Orthorhombic GdRhSi from first principles

The starting structure is a calculated one from the Open Quantum Materials Database.

How was it computed?
The geometry is from PBEsol (our DFT code, 420 eV cutoff) under symmetry constraints. Single-point runs followed with the hybrid HSE06 (our DFT code). Values from the machine-learned potential SevenNet-l3i5 follow a separate relaxation.

Computing times, on virtual CPUs of a shared AMD EPYC server
Method | k-points | One run
PBEsol (our DFT code) | 4×7×4 | 2.2 min on 1 CPU
r2SCAN (VASP) | 4×7×4 | not given
HSE06 (our DFT code) | 4×7×4 | 94 s on 12 CPUs
HISS (our DFT code) | 4×7×4 | 1.7 min on 12 CPUs
SevenNet-l3i5 | n/a | under 1 s on 1 CPU
One run is the wall time to compute the 12-atom cell from scratch, at fixed geometry with those k-points, plus any analysis of its bands, orbitals and charges, which differs between methods.

PBEsol: Without U the 4f levels lie too near the Fermi level. HSE06: An open 4f shell can settle in one of several states, which need not be the lowest. HSE06 tends to make a metal's bands too wide and its moments too large, so a GGA is often nearer to measurement. Bulk GdRhSi was computed with parallel spins. At its relaxed geometry under PBEsol, the lower of two antiparallel starts ends within 15 meV per magnetic atom, so the true order is left open.

Where are the atoms?
The crystal is orthorhombic (Pnma). Its primitive cell in extended XYZ format, in Å:
12
Lattice="7.0135 0 0 0 4.278 0 0 0 7.0665" pbc="T T T"
Si 4.9 1.07 0.765
Si 2.114 3.209 6.302
Si 5.621 3.209 4.298
Si 1.393 1.07 2.768
Rh 5.992 1.07 3.034
Rh 1.022 3.209 4.033
Rh 4.528 3.209 6.567
Rh 2.485 1.07 0.499
Gd 3.58 1.07 4.8
Gd 3.433 3.209 2.267
Gd 6.94 3.209 1.266
Gd 0.074 1.07 5.8

What does the calculation predict?
Method | Formation energy (eV/atom) | Spin moment per atom (μB) | Volume per atom (Å³) | Bulk modulus (GPa)
PBEsol | −1.058 | 2.38 | 17.67 | 128
HSE06 | n/a | 2.41 | n/a | n/a
SevenNet-l3i5 | −1.028 | n/a | 18.56 | 118

It has no band gap in PBEsol, and the states at the Fermi level are mainly Gd d and Rh d. It has none in HSE06 or HISS either.

What is known of its stability?
At 0 K, PBEsol finds no imaginary vibration at the zone centre.